Relaxed structures: Pt

Films of Pt with (110) faces were cut to different thicknesses. Each has the bulk's composition, and bare surfaces. The in-plane lattice was held at the bulk's, and all atoms relaxed.

The (110) surface of Pt (Fm-3m), 9.8 Å film, relaxed in PBE (VASP):
7
Lattice="2.806 0 0 0 3.9683 0 0 0 21.4183" pbc="T T F"
Pt 1.403 1.984 6.651
Pt 0 0 7.804
Pt 1.403 1.984 9.341
Pt 0 0 10.709
Pt 1.403 1.984 12.077
Pt 0 0 13.615
Pt 1.403 1.984 14.767

The (110) surface of Pt (Fm-3m), 12.6 Å film, relaxed in PBE (VASP):
9
Lattice="2.806 0 0 0 3.9683 0 0 0 24.2244" pbc="T T F"
Pt 1.403 1.984 6.639
Pt 0 0 7.81
Pt 1.403 1.984 9.346
Pt 0 0 10.702
Pt 1.403 1.984 12.112
Pt 0 0 13.522
Pt 1.403 1.984 14.878
Pt 0 0 16.414
Pt 1.403 1.984 17.586
